Relaxed structures: SiP

In a sheet of SiP, one Si atom in 32 was replaced by Al, Ge or As. All runs used one cell of 64 atoms, in which the atoms and the in-plane lattice relaxed.

A sheet of SiP, relaxed in r2SCAN (our DFT code):
64
Lattice="14.0789 0 0 -7.0395 12.1927 0 0 0 17.4101" pbc="T T F"
P 1.76 1.016 6.523
P 5.28 1.016 6.523
P 8.799 1.016 6.523
P 12.319 1.016 6.523
P 0 4.064 6.523
P 3.52 4.064 6.523
P 7.039 4.064 6.523
P 10.559 4.064 6.523
P -1.76 7.112 6.523
P 1.76 7.112 6.523
P 5.28 7.112 6.523
P 8.799 7.112 6.523
P -3.52 10.161 6.523
P 0 10.161 6.523
P 3.52 10.161 6.523
P 7.039 10.161 6.523
Si 0 2.032 7.522
Si 3.52 2.032 7.522
Si 7.039 2.032 7.522
Si 10.559 2.032 7.522
Si -1.76 5.08 7.522
Si 1.76 5.08 7.522
Si 5.28 5.08 7.522
Si 8.799 5.08 7.522
Si -3.52 8.128 7.522
Si 0 8.128 7.522
Si 3.52 8.128 7.522
Si 7.039 8.128 7.522
Si -5.28 11.177 7.522
Si -1.76 11.177 7.522
Si 1.76 11.177 7.522
Si 5.28 11.177 7.522
Si 0 2.032 9.889
Si 3.52 2.032 9.889
Si 7.039 2.032 9.889
Si 10.559 2.032 9.889
Si -1.76 5.08 9.889
Si 1.76 5.08 9.889
Si 5.28 5.08 9.889
Si 8.799 5.08 9.889
Si -3.52 8.128 9.889
Si 0 8.128 9.889
Si 3.52 8.128 9.889
Si 7.039 8.128 9.889
Si -5.28 11.177 9.889
Si -1.76 11.177 9.889
Si 1.76 11.177 9.889
Si 5.28 11.177 9.889
P 1.76 1.016 10.888
P 5.28 1.016 10.888
P 8.799 1.016 10.888
P 12.319 1.016 10.888
P 0 4.064 10.888
P 3.52 4.064 10.888
P 7.039 4.064 10.888
P 10.559 4.064 10.888
P -1.76 7.112 10.888
P 1.76 7.112 10.888
P 5.28 7.112 10.888
P 8.799 7.112 10.888
P -3.52 10.161 10.888
P 0 10.161 10.888
P 3.52 10.161 10.888
P 7.039 10.161 10.888

A sheet of SiP, relaxed in PBEsol (our DFT code):
64
Lattice="13.9891 0 0 -6.9946 12.1149 0 0 0 17.4101" pbc="T T F"
P 1.749 1.01 6.506
P 5.246 1.01 6.506
P 8.743 1.01 6.506
P 12.24 1.01 6.506
P 0 4.038 6.506
P 3.497 4.038 6.506
P 6.995 4.038 6.506
P 10.492 4.038 6.506
P -1.749 7.067 6.506
P 1.749 7.067 6.506
P 5.246 7.067 6.506
P 8.743 7.067 6.506
P -3.497 10.096 6.506
P 0 10.096 6.506
P 3.497 10.096 6.506
P 6.995 10.096 6.506
Si 0 2.019 7.526
Si 3.497 2.019 7.526
Si 6.995 2.019 7.526
Si 10.492 2.019 7.526
Si -1.749 5.048 7.526
Si 1.749 5.048 7.526
Si 5.246 5.048 7.526
Si 8.743 5.048 7.526
Si -3.497 8.077 7.526
Si 0 8.077 7.526
Si 3.497 8.077 7.526
Si 6.995 8.077 7.526
Si -5.246 11.105 7.526
Si -1.749 11.105 7.526
Si 1.749 11.105 7.526
Si 5.246 11.105 7.526
Si 0 2.019 9.885
Si 3.497 2.019 9.885
Si 6.995 2.019 9.885
Si 10.492 2.019 9.885
Si -1.749 5.048 9.885
Si 1.749 5.048 9.885
Si 5.246 5.048 9.885
Si 8.743 5.048 9.885
Si -3.497 8.077 9.885
Si 0 8.077 9.885
Si 3.497 8.077 9.885
Si 6.995 8.077 9.885
Si -5.246 11.105 9.885
Si -1.749 11.105 9.885
Si 1.749 11.105 9.885
Si 5.246 11.105 9.885
P 1.749 1.01 10.905
P 5.246 1.01 10.905
P 8.743 1.01 10.905
P 12.24 1.01 10.905
P 0 4.038 10.905
P 3.497 4.038 10.905
P 6.995 4.038 10.905
P 10.492 4.038 10.905
P -1.749 7.067 10.905
P 1.749 7.067 10.905
P 5.246 7.067 10.905
P 8.743 7.067 10.905
P -3.497 10.096 10.905
P 0 10.096 10.905
P 3.497 10.096 10.905
P 6.995 10.096 10.905

A sheet of SiP, relaxed in vdW-DF3-opt1 (Quantum ESPRESSO):
64
Lattice="14.0503 0 0 -7.0252 12.1679 0 0 0 17.4101" pbc="T T F"
P 1.756 1.014 6.497
P 5.269 1.014 6.497
P 8.781 1.014 6.497
P 12.294 1.014 6.497
P 0 4.056 6.497
P 3.513 4.056 6.497
P 7.025 4.056 6.497
P 10.538 4.056 6.497
P -1.756 7.098 6.497
P 1.756 7.098 6.497
P 5.269 7.098 6.497
P 8.781 7.098 6.497
P -3.513 10.14 6.497
P 0 10.14 6.497
P 3.513 10.14 6.497
P 7.025 10.14 6.497
Si 0 2.028 7.521
Si 3.513 2.028 7.521
Si 7.025 2.028 7.521
Si 10.538 2.028 7.521
Si -1.756 5.07 7.521
Si 1.756 5.07 7.521
Si 5.269 5.07 7.521
Si 8.781 5.07 7.521
Si -3.513 8.112 7.521
Si 0 8.112 7.521
Si 3.513 8.112 7.521
Si 7.025 8.112 7.521
Si -5.269 11.154 7.521
Si -1.756 11.154 7.521
Si 1.756 11.154 7.521
Si 5.269 11.154 7.521
Si 0 2.028 9.889
Si 3.513 2.028 9.889
Si 7.025 2.028 9.889
Si 10.538 2.028 9.889
Si -1.756 5.07 9.889
Si 1.756 5.07 9.889
Si 5.269 5.07 9.889
Si 8.781 5.07 9.889
Si -3.513 8.112 9.889
Si 0 8.112 9.889
Si 3.513 8.112 9.889
Si 7.025 8.112 9.889
Si -5.269 11.154 9.889
Si -1.756 11.154 9.889
Si 1.756 11.154 9.889
Si 5.269 11.154 9.889
P 1.756 1.014 10.914
P 5.269 1.014 10.914
P 8.781 1.014 10.914
P 12.294 1.014 10.914
P 0 4.056 10.914
P 3.513 4.056 10.914
P 7.025 4.056 10.914
P 10.538 4.056 10.914
P -1.756 7.098 10.914
P 1.756 7.098 10.914
P 5.269 7.098 10.914
P 8.781 7.098 10.914
P -3.513 10.14 10.914
P 0 10.14 10.914
P 3.513 10.14 10.914
P 7.025 10.14 10.914

A sheet of SiP, relaxed in r2SCAN+rVV10 (our DFT code):
64
Lattice="14.0457 0 0 -7.0229 12.164 0 0 0 17.4101" pbc="T T F"
P 1.756 1.014 6.521
P 5.267 1.014 6.521
P 8.779 1.014 6.521
P 12.29 1.014 6.521
P 0 4.055 6.521
P 3.511 4.055 6.521
P 7.023 4.055 6.521
P 10.534 4.055 6.521
P -1.756 7.096 6.521
P 1.756 7.096 6.521
P 5.267 7.096 6.521
P 8.779 7.096 6.521
P -3.511 10.137 6.521
P 0 10.137 6.521
P 3.511 10.137 6.521
P 7.023 10.137 6.521
Si 0 2.027 7.523
Si 3.511 2.027 7.523
Si 7.023 2.027 7.523
Si 10.534 2.027 7.523
Si -1.756 5.068 7.523
Si 1.756 5.068 7.523
Si 5.267 5.068 7.523
Si 8.779 5.068 7.523
Si -3.511 8.109 7.523
Si 0 8.109 7.523
Si 3.511 8.109 7.523
Si 7.023 8.109 7.523
Si -5.267 11.15 7.523
Si -1.756 11.15 7.523
Si 1.756 11.15 7.523
Si 5.267 11.15 7.523
Si 0 2.027 9.887
Si 3.511 2.027 9.887
Si 7.023 2.027 9.887
Si 10.534 2.027 9.887
Si -1.756 5.068 9.887
Si 1.756 5.068 9.887
Si 5.267 5.068 9.887
Si 8.779 5.068 9.887
Si -3.511 8.109 9.887
Si 0 8.109 9.887
Si 3.511 8.109 9.887
Si 7.023 8.109 9.887
Si -5.267 11.15 9.887
Si -1.756 11.15 9.887
Si 1.756 11.15 9.887
Si 5.267 11.15 9.887
P 1.756 1.014 10.89
P 5.267 1.014 10.89
P 8.779 1.014 10.89
P 12.29 1.014 10.89
P 0 4.055 10.89
P 3.511 4.055 10.89
P 7.023 4.055 10.89
P 10.534 4.055 10.89
P -1.756 7.096 10.89
P 1.756 7.096 10.89
P 5.267 7.096 10.89
P 8.779 7.096 10.89
P -3.511 10.137 10.89
P 0 10.137 10.89
P 3.511 10.137 10.89
P 7.023 10.137 10.89

A sheet of SiP, relaxed in HSE06 (our DFT code):
64
Lattice="14.0419 0 0 -7.021 12.1607 0 0 0 17.4101" pbc="T T F"
P 1.755 1.013 6.523
P 5.266 1.013 6.523
P 8.776 1.013 6.523
P 12.287 1.013 6.523
P 0 4.054 6.523
P 3.51 4.054 6.523
P 7.021 4.054 6.523
P 10.531 4.054 6.523
P -1.755 7.094 6.523
P 1.755 7.094 6.523
P 5.266 7.094 6.523
P 8.776 7.094 6.523
P -3.51 10.134 6.523
P 0 10.134 6.523
P 3.51 10.134 6.523
P 7.021 10.134 6.523
Si 0 2.027 7.523
Si 3.51 2.027 7.523
Si 7.021 2.027 7.523
Si 10.531 2.027 7.523
Si -1.755 5.067 7.523
Si 1.755 5.067 7.523
Si 5.266 5.067 7.523
Si 8.776 5.067 7.523
Si -3.51 8.107 7.523
Si 0 8.107 7.523
Si 3.51 8.107 7.523
Si 7.021 8.107 7.523
Si -5.266 11.147 7.523
Si -1.755 11.147 7.523
Si 1.755 11.147 7.523
Si 5.266 11.147 7.523
Si 0 2.027 9.887
Si 3.51 2.027 9.887
Si 7.021 2.027 9.887
Si 10.531 2.027 9.887
Si -1.755 5.067 9.887
Si 1.755 5.067 9.887
Si 5.266 5.067 9.887
Si 8.776 5.067 9.887
Si -3.51 8.107 9.887
Si 0 8.107 9.887
Si 3.51 8.107 9.887
Si 7.021 8.107 9.887
Si -5.266 11.147 9.887
Si -1.755 11.147 9.887
Si 1.755 11.147 9.887
Si 5.266 11.147 9.887
P 1.755 1.013 10.888
P 5.266 1.013 10.888
P 8.776 1.013 10.888
P 12.287 1.013 10.888
P 0 4.054 10.888
P 3.51 4.054 10.888
P 7.021 4.054 10.888
P 10.531 4.054 10.888
P -1.755 7.094 10.888
P 1.755 7.094 10.888
P 5.266 7.094 10.888
P 8.776 7.094 10.888
P -3.51 10.134 10.888
P 0 10.134 10.888
P 3.51 10.134 10.888
P 7.021 10.134 10.888

A sheet of SiP, relaxed in HSEsol (VASP):
64
Lattice="13.9536 0 0 -6.9768 12.0842 0 0 0 17.4101" pbc="T T F"
P 1.744 1.007 6.528
P 5.233 1.007 6.528
P 8.721 1.007 6.528
P 12.209 1.007 6.528
P 0 4.028 6.528
P 3.488 4.028 6.528
P 6.977 4.028 6.528
P 10.465 4.028 6.528
P -1.744 7.049 6.528
P 1.744 7.049 6.528
P 5.233 7.049 6.528
P 8.721 7.049 6.528
P -3.488 10.07 6.528
P 0 10.07 6.528
P 3.488 10.07 6.528
P 6.977 10.07 6.528
Si 0 2.014 7.528
Si 3.488 2.014 7.528
Si 6.977 2.014 7.528
Si 10.465 2.014 7.528
Si -1.744 5.035 7.528
Si 1.744 5.035 7.528
Si 5.233 5.035 7.528
Si 8.721 5.035 7.528
Si -3.488 8.056 7.528
Si 0 8.056 7.528
Si 3.488 8.056 7.528
Si 6.977 8.056 7.528
Si -5.233 11.077 7.528
Si -1.744 11.077 7.528
Si 1.744 11.077 7.528
Si 5.233 11.077 7.528
Si 0 2.014 9.883
Si 3.488 2.014 9.883
Si 6.977 2.014 9.883
Si 10.465 2.014 9.883
Si -1.744 5.035 9.883
Si 1.744 5.035 9.883
Si 5.233 5.035 9.883
Si 8.721 5.035 9.883
Si -3.488 8.056 9.883
Si 0 8.056 9.883
Si 3.488 8.056 9.883
Si 6.977 8.056 9.883
Si -5.233 11.077 9.883
Si -1.744 11.077 9.883
Si 1.744 11.077 9.883
Si 5.233 11.077 9.883
P 1.744 1.007 10.883
P 5.233 1.007 10.883
P 8.721 1.007 10.883
P 12.209 1.007 10.883
P 0 4.028 10.883
P 3.488 4.028 10.883
P 6.977 4.028 10.883
P 10.465 4.028 10.883
P -1.744 7.049 10.883
P 1.744 7.049 10.883
P 5.233 7.049 10.883
P 8.721 7.049 10.883
P -3.488 10.07 10.883
P 0 10.07 10.883
P 3.488 10.07 10.883
P 6.977 10.07 10.883

Al substituting for Si in a sheet of SiP, 1 in 32, spin-polarized, relaxed in r2SCAN (our DFT code):
64
Lattice="14.1275 0 0 -7.0637 12.2347 0 0 0 17.4101" pbc="T T F"
P 5.3 1.017 6.514
P 8.827 1.017 6.514
P 3.533 4.079 6.539
P 7.064 4.08 6.512
P 10.594 4.079 6.539
P -1.765 7.14 6.514
P 1.765 7.14 6.514
P 5.299 7.136 6.512
P 8.828 7.136 6.512
P -3.529 10.195 6.514
P 0 10.196 6.52
P 3.529 10.195 6.514
P 7.064 10.194 6.539
P 1.784 1.009 6.556
P 12.343 1.009 6.556
P 0 4.099 6.556
Si 0 2.039 7.479
Si 3.55 2.039 7.531
Si 7.064 2.041 7.507
Si 10.578 2.039 7.531
Si -1.775 5.113 7.531
Si 1.775 5.113 7.531
Si 5.305 5.102 7.516
Si 8.823 5.102 7.516
Si 7.064 8.149 7.516
Si -3.534 8.155 7.507
Si 0 8.157 7.517
Si 3.534 8.155 7.507
Si -5.289 11.2 7.531
Si -1.765 11.215 7.517
Si 1.765 11.215 7.517
Si 5.289 11.2 7.531
Si 3.55 2.022 9.908
Si 7.064 2.039 9.87
Si 10.577 2.022 9.908
Si -1.76 5.122 9.908
Si 1.76 5.122 9.908
Si 5.301 5.1 9.882
Si 8.827 5.1 9.882
Si -3.531 8.157 9.87
Si 0 8.157 9.885
Si 3.531 8.157 9.87
Si 7.064 8.153 9.882
Si -5.274 11.208 9.908
Si -1.765 11.215 9.885
Si 1.765 11.215 9.885
Si 5.274 11.208 9.908
Al 0 2.039 10.019
P 1.857 0.967 10.907
P 5.324 1.021 10.876
P 8.803 1.021 10.876
P 12.27 0.967 10.907
P 3.535 4.08 10.865
P 7.064 4.075 10.872
P 10.593 4.08 10.865
P 0 4.183 10.907
P 5.295 7.139 10.872
P 8.833 7.139 10.872
P -1.78 7.159 10.876
P 1.78 7.159 10.876
P -3.52 10.172 10.876
P 0 10.196 10.873
P 3.52 10.172 10.876
P 7.064 10.193 10.865

Al substituting for Si in a sheet of SiP, 1 in 32, spin-polarized, relaxed in PBEsol (our DFT code):
64
Lattice="14.0398 0 0 -7.0199 12.1588 0 0 0 17.4101" pbc="T T F"
P 1.776 1.001 6.538
P 5.268 1.01 6.494
P 8.772 1.01 6.494
P 12.264 1.001 6.538
P 0 4.077 6.538
P 3.511 4.054 6.52
P 7.02 4.055 6.49
P 10.528 4.054 6.52
P -1.754 7.096 6.494
P 1.754 7.096 6.494
P 5.266 7.092 6.49
P 8.773 7.092 6.49
P -3.506 10.131 6.494
P 0 10.132 6.503
P 3.506 10.131 6.494
P 7.02 10.131 6.52
Si 0 2.026 7.483
Si 3.53 2.027 7.535
Si 7.02 2.029 7.509
Si 10.51 2.027 7.535
Si -1.765 5.083 7.535
Si 1.765 5.083 7.535
Si 5.273 5.071 7.518
Si 8.767 5.071 7.518
Si -3.512 8.105 7.509
Si 0 8.106 7.52
Si 3.512 8.105 7.509
Si 7.02 8.097 7.518
Si -5.255 11.128 7.535
Si -1.755 11.146 7.52
Si 1.755 11.146 7.52
Si 5.255 11.128 7.535
Si 3.53 2.01 9.905
Si 7.02 2.026 9.865
Si 10.51 2.01 9.905
Si -1.75 5.092 9.905
Si 1.75 5.092 9.905
Si 5.269 5.069 9.879
Si 8.771 5.069 9.879
Si -3.51 8.106 9.865
Si 0 8.105 9.882
Si 3.51 8.106 9.865
Si 7.02 8.101 9.879
Si -5.241 11.137 9.905
Si -1.756 11.146 9.882
Si 1.756 11.146 9.882
Si 5.241 11.137 9.905
Al 0 2.026 10.003
P 1.846 0.96 10.928
P 5.293 1.015 10.897
P 8.747 1.015 10.897
P 12.193 0.96 10.928
P 7.02 4.049 10.892
P 3.514 4.055 10.884
P 10.526 4.055 10.884
P 0 4.159 10.928
P -1.77 7.116 10.897
P 1.77 7.116 10.897
P 5.261 7.095 10.892
P 8.779 7.095 10.892
P -3.498 10.108 10.897
P 0 10.132 10.891
P 3.498 10.108 10.897
P 7.02 10.128 10.884

Al substituting for Si in a sheet of SiP, 1 in 32, spin-polarized, relaxed in r2SCAN+rVV10 (our DFT code):
64
Lattice="14.096 0 0 -7.048 12.2075 0 0 0 17.4101" pbc="T T F"
P 5.288 1.015 6.512
P 8.808 1.015 6.512
P 3.525 4.07 6.536
P 7.048 4.071 6.509
P 10.571 4.07 6.536
P -1.761 7.124 6.512
P 1.761 7.124 6.512
P 5.287 7.12 6.509
P 8.809 7.12 6.509
P -3.521 10.172 6.512
P 0 10.173 6.519
P 3.521 10.172 6.512
P 7.048 10.172 6.536
P 1.781 1.006 6.553
P 12.315 1.006 6.553
P 0 4.091 6.553
Si 0 2.035 7.478
Si 3.542 2.035 7.533
Si 7.048 2.037 7.508
Si 10.554 2.035 7.533
Si -1.772 5.102 7.533
Si 1.772 5.102 7.533
Si 5.293 5.09 7.517
Si 8.803 5.09 7.517
Si -3.526 8.137 7.508
Si 0 8.139 7.518
Si 3.526 8.137 7.508
Si 7.048 8.13 7.517
Si -5.277 11.174 7.533
Si -1.761 11.19 7.518
Si 1.761 11.19 7.518
Si 5.278 11.174 7.533
Si 3.542 2.018 9.906
Si 7.048 2.034 9.868
Si 10.554 2.018 9.906
Si -1.757 5.111 9.906
Si 1.757 5.111 9.906
Si 5.289 5.088 9.881
Si 8.807 5.088 9.881
Si -3.524 8.138 9.868
Si 0 8.139 9.883
Si 3.524 8.138 9.868
Si 7.048 8.135 9.881
Si -5.262 11.183 9.906
Si -1.762 11.19 9.883
Si 1.762 11.19 9.883
Si 5.262 11.183 9.906
Al 0 2.035 10.018
P 1.853 0.965 10.911
P 5.312 1.019 10.878
P 8.784 1.019 10.878
P 12.243 0.965 10.911
P 3.527 4.071 10.868
P 7.048 4.066 10.874
P 10.569 4.071 10.868
P 0 4.174 10.911
P -1.776 7.143 10.878
P 1.776 7.143 10.878
P 5.283 7.123 10.874
P 8.813 7.123 10.874
P -3.512 10.149 10.878
P 3.512 10.149 10.878
P 0 10.173 10.875
P 7.048 10.17 10.868

Al substituting for Si in a sheet of SiP, 1 in 32, spin-polarized, relaxed in HSE06 (our DFT code):
64
Lattice="14.0914 0 0 -7.0457 12.2035 0 0 0 17.4101" pbc="T T F"
P 5.286 1.014 6.513
P 8.805 1.014 6.513
P 3.524 4.068 6.536
P 7.046 4.069 6.511
P 10.568 4.068 6.536
P -1.76 7.122 6.513
P 1.76 7.122 6.513
P 5.286 7.118 6.511
P 8.806 7.118 6.511
P -3.52 10.169 6.513
P 0 10.17 6.52
P 3.52 10.169 6.513
P 7.046 10.168 6.536
P 1.783 1.004 6.556
P 12.308 1.004 6.556
P 0 4.093 6.556
Si 0 2.034 7.463
Si 3.543 2.036 7.534
Si 7.046 2.036 7.507
Si 10.549 2.036 7.534
Si -1.773 5.101 7.534
Si 1.773 5.101 7.534
Si 5.291 5.089 7.516
Si 8.801 5.089 7.516
Si -3.524 8.135 7.507
Si 0 8.136 7.518
Si 3.524 8.135 7.507
Si 7.046 8.128 7.516
Si -5.276 11.168 7.534
Si -1.761 11.186 7.518
Si 1.761 11.186 7.518
Si 5.276 11.168 7.534
Si 3.542 2.018 9.906
Si 7.046 2.033 9.868
Si 10.549 2.018 9.906
Si -1.757 5.109 9.906
Si 1.757 5.109 9.906
Si 5.287 5.086 9.88
Si 8.805 5.086 9.88
Si -3.522 8.136 9.868
Si 0 8.136 9.884
Si 3.522 8.136 9.868
Si 7.046 8.133 9.88
Si -5.261 11.178 9.906
Si -1.761 11.187 9.884
Si 1.761 11.187 9.884
Si 5.261 11.178 9.906
Al 0 2.034 10.029
P 1.855 0.963 10.912
P 5.31 1.018 10.877
P 8.781 1.018 10.877
P 12.237 0.963 10.912
P 3.526 4.069 10.868
P 7.046 4.064 10.871
P 10.566 4.069 10.868
P 0 4.176 10.912
P -1.776 7.141 10.877
P 1.776 7.141 10.877
P 5.281 7.121 10.871
P 8.81 7.121 10.871
P -3.511 10.146 10.877
P 3.511 10.146 10.877
P 0 10.17 10.873
P 7.046 10.166 10.868

Al substituting for Si in a sheet of SiP, 1 in 32, spin-polarized, relaxed in HSEsol (VASP):
64
Lattice="14.0054 0 0 -7.0027 12.129 0 0 0 17.4101" pbc="T T F"
P 5.254 1.008 6.518
P 8.751 1.008 6.518
P 3.502 4.044 6.542
P 7.003 4.045 6.516
P 10.503 4.044 6.542
P -1.749 7.079 6.518
P 1.749 7.079 6.518
P 5.253 7.075 6.516
P 8.752 7.075 6.516
P -3.498 10.107 6.518
P 0 10.107 6.527
P 3.498 10.107 6.518
P 7.003 10.106 6.542
P 1.774 0.997 6.562
P 12.231 0.997 6.562
P 0 4.07 6.562
Si 0 2.022 7.465
Si 3.522 2.024 7.54
Si 7.003 2.023 7.512
Si 10.483 2.024 7.54
Si -1.763 5.071 7.54
Si 1.763 5.071 7.54
Si 5.259 5.058 7.521
Si 8.747 5.058 7.521
Si -3.503 8.085 7.512
Si 0 8.086 7.523
Si 3.503 8.085 7.512
Si 7.003 8.078 7.521
Si -5.243 11.099 7.54
Si -1.751 11.118 7.523
Si 1.751 11.118 7.523
Si 5.243 11.099 7.54
Si 3.521 2.006 9.901
Si 7.003 2.02 9.863
Si 10.484 2.006 9.901
Si -1.747 5.079 9.901
Si 1.747 5.079 9.901
Si 5.255 5.055 9.875
Si 8.751 5.055 9.875
Si -3.5 8.087 9.863
Si 0 8.085 9.879
Si 3.5 8.087 9.863
Si 7.003 8.083 9.875
Si -5.228 11.109 9.901
Si -1.751 11.119 9.879
Si 1.751 11.119 9.879
Si 5.228 11.109 9.901
Al 0 2.022 10.021
P 1.844 0.957 10.907
P 5.279 1.012 10.872
P 8.727 1.012 10.872
P 12.161 0.957 10.907
P 3.504 4.045 10.861
P 7.003 4.039 10.865
P 10.501 4.045 10.861
P 0 4.151 10.907
P -1.765 7.098 10.872
P 1.765 7.098 10.872
P 5.249 7.077 10.865
P 8.757 7.077 10.865
P -3.489 10.084 10.872
P 0 10.107 10.867
P 3.489 10.084 10.872
P 7.003 10.104 10.861

Ge substituting for Si in a sheet of SiP, 1 in 32, relaxed in r2SCAN (our DFT code):
64
Lattice="14.0907 0 0 -7.0454 12.2029 0 0 0 17.4101" pbc="T T F"
P 1.775 1.009 6.51
P 5.284 1.017 6.524
P 8.807 1.017 6.524
P 12.316 1.009 6.51
P 0 4.083 6.51
P 3.522 4.067 6.528
P 7.045 4.068 6.523
P 10.568 4.067 6.528
P -1.762 7.118 6.524
P 1.762 7.118 6.524
P 5.284 7.118 6.523
P 8.806 7.118 6.523
P -3.523 10.169 6.524
P 0 10.169 6.523
P 3.523 10.169 6.524
P 7.045 10.169 6.528
Si 0 2.034 7.458
Si 3.524 2.034 7.525
Si 7.045 2.035 7.521
Si 10.566 2.034 7.525
Si -1.762 5.086 7.525
Si 1.762 5.086 7.525
Si 5.285 5.085 7.523
Si 8.806 5.085 7.523
Si -3.523 8.135 7.521
Si 0 8.135 7.521
Si 3.523 8.135 7.521
Si 7.045 8.134 7.523
Si -5.283 11.185 7.525
Si -1.761 11.186 7.521
Si 1.761 11.186 7.521
Si 5.283 11.185 7.525
Ge 0 2.034 9.864
Si 3.529 2.027 9.894
Si 7.045 2.034 9.887
Si 10.562 2.027 9.894
Si -1.758 5.094 9.894
Si 1.758 5.094 9.894
Si 5.283 5.084 9.89
Si 8.807 5.084 9.89
Si -3.523 8.135 9.887
Si 0 8.136 9.889
Si 3.523 8.135 9.887
Si 7.045 8.136 9.89
Si -5.275 11.184 9.894
Si -1.761 11.186 9.889
Si 1.761 11.186 9.889
Si 5.275 11.184 9.894
P 1.8 0.995 10.92
P 5.291 1.017 10.886
P 8.799 1.017 10.886
P 12.291 0.995 10.92
P 0 4.112 10.92
P 3.52 4.066 10.883
P 7.045 4.067 10.886
P 10.57 4.066 10.883
P -1.765 7.125 10.886
P 1.765 7.125 10.886
P 5.284 7.119 10.886
P 8.807 7.119 10.886
P -3.519 10.163 10.886
P 0 10.169 10.885
P 3.519 10.163 10.886
P 7.045 10.172 10.883

Ge substituting for Si in a sheet of SiP, 1 in 32, relaxed in PBEsol (our DFT code):
64
Lattice="14.0017 0 0 -7.0009 12.1258 0 0 0 17.4101" pbc="T T F"
P 1.765 1.002 6.489
P 5.25 1.011 6.507
P 8.751 1.011 6.507
P 12.237 1.002 6.489
P 3.5 4.042 6.509
P 7.001 4.043 6.506
P 10.502 4.042 6.509
P 0 4.059 6.489
P -1.75 7.073 6.507
P 1.75 7.073 6.507
P 5.251 7.073 6.506
P 8.751 7.073 6.506
P -3.501 10.105 6.507
P 0 10.105 6.506
P 3.501 10.105 6.507
P 7.001 10.105 6.509
Si 0 2.021 7.459
Si 3.501 2.021 7.528
Si 7.001 2.022 7.525
Si 10.501 2.021 7.528
Si -1.751 5.053 7.528
Si 1.751 5.053 7.528
Si 5.251 5.053 7.526
Si 8.75 5.053 7.526
Si -3.501 8.084 7.525
Si 0 8.084 7.525
Si 3.501 8.084 7.525
Si 7.001 8.083 7.526
Si -5.25 11.115 7.528
Si -1.75 11.115 7.525
Si 1.75 11.115 7.525
Si 5.25 11.115 7.528
Ge 0 2.021 9.861
Si 3.506 2.013 9.89
Si 7.001 2.022 9.883
Si 10.496 2.013 9.89
Si -1.747 5.061 9.89
Si 1.747 5.061 9.89
Si 5.25 5.052 9.886
Si 8.752 5.052 9.886
Si -3.501 8.084 9.883
Si 0 8.084 9.885
Si 3.501 8.084 9.883
Si 7.001 8.085 9.886
Si -5.241 11.114 9.89
Si -1.75 11.115 9.885
Si 1.75 11.115 9.885
Si 5.241 11.114 9.89
P 1.79 0.988 10.94
P 5.258 1.01 10.904
P 8.744 1.01 10.904
P 12.212 0.988 10.94
P 3.497 4.04 10.902
P 7.001 4.041 10.904
P 10.504 4.04 10.902
P 0 4.088 10.94
P -1.754 7.08 10.904
P 1.754 7.08 10.904
P 5.25 7.074 10.904
P 8.752 7.074 10.904
P -3.497 10.099 10.904
P 0 10.105 10.903
P 3.497 10.099 10.904
P 7.001 10.108 10.902

Ge substituting for Si in a sheet of SiP, 1 in 32, relaxed in r2SCAN+rVV10 (our DFT code):
64
Lattice="14.0575 0 0 -7.0287 12.1741 0 0 0 17.4101" pbc="T T F"
P 1.771 1.007 6.507
P 5.272 1.015 6.522
P 8.786 1.015 6.522
P 12.287 1.007 6.507
P 0 4.074 6.507
P 3.514 4.058 6.526
P 7.029 4.059 6.521
P 10.543 4.058 6.526
P -1.757 7.101 6.522
P 1.757 7.101 6.522
P 5.272 7.101 6.521
P 8.785 7.101 6.521
P -3.515 10.145 6.522
P 0 10.145 6.521
P 3.515 10.145 6.522
P 7.029 10.145 6.526
Si 0 2.029 7.459
Si 3.515 2.029 7.526
Si 7.029 2.03 7.523
Si 10.542 2.029 7.526
Si -1.758 5.074 7.526
Si 1.758 5.074 7.526
Si 5.273 5.073 7.524
Si 8.785 5.073 7.524
Si -3.515 8.116 7.523
Si 0 8.116 7.523
Si 3.515 8.116 7.523
Si 7.029 8.115 7.524
Si -5.271 11.159 7.526
Si -1.757 11.16 7.523
Si 1.757 11.16 7.523
Si 5.271 11.159 7.526
Ge 0 2.029 9.86
Si 3.52 2.022 9.892
Si 7.029 2.03 9.886
Si 10.538 2.022 9.892
Si -1.754 5.081 9.892
Si 1.754 5.081 9.892
Si 5.271 5.072 9.889
Si 8.787 5.072 9.889
Si -3.515 8.116 9.886
Si 0 8.117 9.887
Si 3.515 8.116 9.886
Si 7.029 8.117 9.889
Si -5.263 11.158 9.892
Si -1.756 11.159 9.887
Si 1.756 11.159 9.887
Si 5.263 11.158 9.892
P 1.794 0.993 10.922
P 5.278 1.014 10.888
P 8.779 1.014 10.888
P 12.263 0.993 10.922
P 0 4.101 10.922
P 3.512 4.057 10.885
P 7.029 4.058 10.889
P 10.546 4.057 10.885
P -1.76 7.108 10.888
P 1.76 7.108 10.888
P 5.271 7.102 10.889
P 8.786 7.102 10.889
P -3.511 10.139 10.888
P 0 10.145 10.888
P 3.511 10.139 10.888
P 7.029 10.148 10.885
